Relaxed structures: SnSe2

In SnSe2, every Sn atom was replaced by Mo, W or Po. Each began in the structure of SnSe2, and the atoms and the lattice relaxed within its symmetry.

SnSe2 (R-3m), relaxed in rev-vdW-DF2 (VASP):
{"group": "R-3m", "cell": {"a": 3.863, "c": 36.543}, "sites": [["Se", "6c", 0, 0, 0.1228], ["Se", "6c", 0, 0, 0.2894], ["Sn", "3a", 0, 0, 0], ["Sn", "3b", 0, 0, 0.5]]}

SnSe2 (R-3m), relaxed in r2SCAN+rVV10 (VASP):
{"group": "R-3m", "cell": {"a": 3.83, "c": 37.402}, "sites": [["Se", "6c", 0, 0, 0.1244], ["Se", "6c", 0, 0, 0.2911], ["Sn", "3a", 0, 0, 0], ["Sn", "3b", 0, 0, 0.5]]}

SnSe2 (R-3m), relaxed in LDA (SIESTA):
{"group": "R-3m", "cell": {"a": 3.845, "c": 34.988}, "sites": [["Se", "6c", 0, 0, 0.1211], ["Se", "6c", 0, 0, 0.2877], ["Sn", "3a", 0, 0, 0], ["Sn", "3b", 0, 0, 0.5]]}

MoSe2 (R-3m), relaxed in rev-vdW-DF2 (VASP):
{"group": "R-3m", "cell": {"a": 3.278, "c": 38.742}, "sites": [["Mo", "3a", 0, 0, 0], ["Mo", "3b", 0, 0, 0.5], ["Se", "6c", 0, 0, 0.1222], ["Se", "6c", 0, 0, 0.2889]]}

MoSe2 (R-3m), relaxed in LDA (SIESTA):
{"group": "R-3m", "cell": {"a": 3.248, "c": 37.911}, "sites": [["Mo", "3a", 0, 0, 0], ["Mo", "3b", 0, 0, 0.5], ["Se", "6c", 0, 0, 0.1213], ["Se", "6c", 0, 0, 0.2879]]}

WSe2 (R-3m), relaxed in rev-vdW-DF2 (VASP):
{"group": "R-3m", "cell": {"a": 3.281, "c": 39.034}, "sites": [["Se", "6c", 0, 0, 0.1224], ["Se", "6c", 0, 0, 0.2891], ["W", "3a", 0, 0, 0], ["W", "3b", 0, 0, 0.5]]}

WSe2 (R-3m), relaxed in LDA (SIESTA):
{"group": "R-3m", "cell": {"a": 3.249, "c": 37.93}, "sites": [["Se", "6c", 0, 0, 0.1211], ["Se", "6c", 0, 0, 0.2877], ["W", "3a", 0, 0, 0], ["W", "3b", 0, 0, 0.5]]}

PoSe2 (R-3m), relaxed in LDA (SIESTA):
{"group": "R-3m", "cell": {"a": 4.061, "c": 35.157}, "sites": [["Po", "3a", 0, 0, 0], ["Po", "3b", 0, 0, 0.5], ["Se", "6c", 0, 0, 0.1179], ["Se", "6c", 0, 0, 0.2846]]}

MoSe2 (R-3m), held on the lattice of SnSe2, spin-polarized, relaxed in rev-vdW-DF2 (VASP):
{"group": "R-3m", "cell": {"a": 3.865, "c": 36.534}, "sites": [["Mo", "3a", 0, 0, 0], ["Mo", "3b", 0, 0, 0.5], ["Se", "6c", 0, 0, 0.1274], ["Se", "6c", 0, 0, 0.2941]]}
